Relaxed structures: CrOCl

The amount of Se in a sheet of CrOCl was varied, by putting it in place of one Cl atom in cells of 24 and 12 atoms. In each cell the atoms and the in-plane lattice relaxed.

Se substituting for Cl in a sheet of CrOCl, 12.5% Se, spin-polarized, relaxed in LDA (GPAW):
24
Lattice="-3.7636 6.2778 0 -3.7636 -6.2778 0 0 0 18.0734" pbc="T T F"
Cl -3.741 -4.71 6.531
Cl -3.787 -1.568 6.531
Cl -3.787 1.568 6.531
Cl -3.741 4.71 6.531
Cr -3.764 -3.139 8.189
Cr -7.518 0 8.191
Cr -3.773 0 8.191
Cr -3.764 3.139 8.189
O -1.882 -3.097 8.615
O -1.882 0 8.614
O -1.882 3.097 8.615
O -5.645 0 8.656
O -3.751 -4.708 9.43
O -3.776 -1.57 9.43
O -3.776 1.57 9.43
O -3.751 4.708 9.43
Cr -1.882 -1.569 9.853
Cr -5.645 -1.535 9.926
Cr -5.645 1.535 9.926
Cr -1.882 1.569 9.853
Cl -1.882 -3.117 11.528
Cl -1.882 0 11.522
Cl -1.882 3.117 11.528
Se -5.645 0 11.636

Se substituting for Cl in a sheet of CrOCl, 25% Se, spin-polarized, relaxed in LDA (GPAW):
12
Lattice="3.7409 3.1545 0 -3.7409 3.1545 0 0 0 18.0734" pbc="T T F"
Cl 0 1.577 6.528
Cl 0 4.732 6.528
Cr 0.014 3.155 8.179
Cr 3.727 3.155 8.179
O -1.87 3.155 8.646
O 1.87 3.155 8.603
O 0 1.577 9.417
O 0 4.732 9.417
Cr -1.87 1.619 9.905
Cr -1.87 4.69 9.905
Cl 1.87 3.155 11.513
Se -1.87 3.155 11.622
